Relaxed structures: Li2O

One point defect at a time was put into Li2O: Li vacancy; O vacancy; O interstitial. The perfect cell has 48 atoms. Its lattice was held, and the atoms relaxed.

A neutral Li vacancy in Li2O (Fm-3m), 48-atom cell, spin-polarized, relaxed in PBEsol (Quantum ESPRESSO):
{"group": "I-43m", "cell": {"a": 9.164}, "sites": [["Li", "6b", 0, 0, 0.5], ["Li", "8c", 0.245, 0.245, 0.245], ["Li", "12d", 0, 0.25, 0.5], ["Li", "12e", 0, 0, 0.2291], ["Li", "24g", 0.0049, 0.2509, 0.7491], ["O", "8c", 0.1334, 0.1334, 0.8666], ["O", "24g", 0.1236, 0.1236, 0.3732]]}

A neutral O vacancy in Li2O (Fm-3m), 48-atom cell, relaxed in PBEsol (Quantum ESPRESSO):
{"group": "Im-3m", "cell": {"a": 9.164}, "sites": [["Li", "16f", 0.13, 0.13, 0.13], ["Li", "48k", 0.1241, 0.3755, 0.3755], ["O", "6b", 0, 0, 0.5], ["O", "24h", 0, 0.2514, 0.2514]]}

A neutral O interstitial in Li2O (Fm-3m), 48-atom cell, relaxed in PBEsol (Quantum ESPRESSO):
{"group": "C2/m", "cell": {"a": 12.96, "b": 9.164, "c": 9.164, "beta": 135.0}, "sites": [["Li", "8j", 0.1216, 0.3748, 0.9962], ["Li", "8j", 0.1228, 0.3747, 0.2479], ["Li", "8j", 0.1242, 0.3773, 0.7472], ["Li", "8j", 0.1245, 0.1234, 0.248], ["Li", "8j", 0.1247, 0.1232, 0.0026], ["Li", "8j", 0.1249, 0.3771, 0.5013], ["Li", "8j", 0.1363, 0.1329, 0.5044], ["Li", "8j", 0.1384, 0.1342, 0.7736], ["O", "2a", 0, 0, 0], ["O", "2b", 0, 0.5, 0], ["O", "2d", 0, 0.5, 0.5], ["O", "4i", 0.0803, 0, 0.5839], ["O", "4i", 0.2435, 0.5, 0.9878], ["O", "4i", 0.2449, 0.5, 0.4995], ["O", "8j", 0.0001, 0.2493, 0.2507], ["O", "8j", 0.2442, 0.2448, 0.2442]]}
